Relaxed structures: MnNbS4

Biaxial strain was applied to MnNbS4 in the (100) plane. Positive strain is tensile. Indices refer to the conventional cell of the ordered crystal (Amm2). On the hexagonal axes of the simpler crystal in which Mn and Nb aren't told apart, (100) is of the type {0001}. The atoms and the rest of the lattice relaxed, so that the only stress is the imposed one.

MnNbS4 (Amm2), +0.8% biaxial strain in the (100) plane, spin-polarized, relaxed in rev-vdW-DF2 (VASP):
{"group": "Pmm2", "cell": {"a": 3.318, "b": 11.706, "c": 5.634}, "sites": [["Mn", "1a", 0, 0, 0.3334], ["Mn", "1c", 0.5, 0, 0.8339], ["Nb", "1b", 0, 0.5, 0.6687], ["Nb", "1d", 0.5, 0.5, 0.1687], ["S", "2g", 0, 0.1169, 0.6655], ["S", "2g", 0, 0.3651, 0.3332], ["S", "2h", 0.5, 0.117, 0.1657], ["S", "2h", 0.5, 0.3651, 0.8332]]}

MnNbS4 (Amm2), +1.6% biaxial strain in the (100) plane, spin-polarized, relaxed in rev-vdW-DF2 (VASP):
{"group": "Pmm2", "cell": {"a": 3.345, "b": 11.651, "c": 5.678}, "sites": [["Mn", "1a", 0, 0, 0.3335], ["Mn", "1c", 0.5, 0, 0.8337], ["Nb", "1b", 0, 0.5, 0.6688], ["Nb", "1d", 0.5, 0.5, 0.1688], ["S", "2g", 0, 0.1166, 0.6654], ["S", "2g", 0, 0.3654, 0.3334], ["S", "2h", 0.5, 0.1167, 0.1654], ["S", "2h", 0.5, 0.3654, 0.8334]]}

MnNbS4 (Amm2), +2.4% biaxial strain in the (100) plane, spin-polarized, relaxed in rev-vdW-DF2 (VASP):
{"group": "Amm2", "cell": {"a": 11.606, "b": 3.371, "c": 5.723}, "sites": [["Mn", "2a", 0, 0, 0.3338], ["Nb", "2b", 0.5, 0, 0.6686], ["S", "4c", 0.1163, 0, 0.6655], ["S", "4c", 0.3656, 0, 0.3333]]}

MnNbS4 (Amm2), +2.4% biaxial strain in the (100) plane, other dimensions held, spin-polarized, relaxed in rev-vdW-DF2 (VASP):
{"group": "Amm2", "cell": {"a": 11.759, "b": 3.371, "c": 5.723}, "sites": [["Mn", "2a", 0, 0, 0.3348], ["Nb", "2b", 0.5, 0, 0.6676], ["S", "4c", 0.1151, 0, 0.6665], ["S", "4c", 0.3672, 0, 0.3323]]}
